Monoclinic Hf2NbTiSi4 from first principles

This crystal was built from Hf2ZrTiSi4 (Pm; itself made from TiSi by substitution) by replacing Zr by Nb.

Method
Structure relaxed by PBEsol in a DFT program. Relaxed separately: the machine-learned potential SevenNet-0.

Computing times, on virtual CPUs of a shared Intel Xeon (Granite Rapids) server
Method | k-points | One run
PBEsol | 7×9×5 | 3.5 min on 1 CPU
r2SCAN+SOC | 7×9×5 | 11 min on 2 CPUs
SevenNet-0 | n/a | under 1 s on 1 CPU
One run is the wall time to compute the 8-atom cell from scratch, at fixed geometry with those k-points, plus any analysis of its bands, orbitals and charges, which differs between methods.

The density of states is a broadened average over interpolated bands, and can be 20% or more from the value at the Fermi level itself.

Structure
The crystal is monoclinic, Pm (No. 6), with a = 5.109 Å, b = 3.704 Å, c = 6.665 Å, β = 90.0°. Its sites are Si 1b (0.865, 1/2, 0.458), 1a (0.142, 0, 0.548), 1a (0.354, 0, 0.039), 1b (0.638, 1/2, 0.956); Ti 1b (0.124, 1/2, 0.825); Nb 1b (0.376, 1/2, 0.323); Hf 1a (0.629, 0, 0.675), 1a (0.872, 0, 0.176).

Stability
At 0 K, SevenNet-0 finds no imaginary vibration in a supercell of 64 atoms.

Properties
Property | PBEsol | SevenNet-0
Formation energy (eV/atom) | −0.810 | −0.783
Volume per atom (Å³) | 15.76 | 16.30
Bulk modulus (GPa) | n/a | 156
Density of states at E_F (states/eV per atom) | 0.42 | n/a

It has no band gap in PBEsol, and the states at the Fermi level are mainly Hf d, Ti d and Nb d.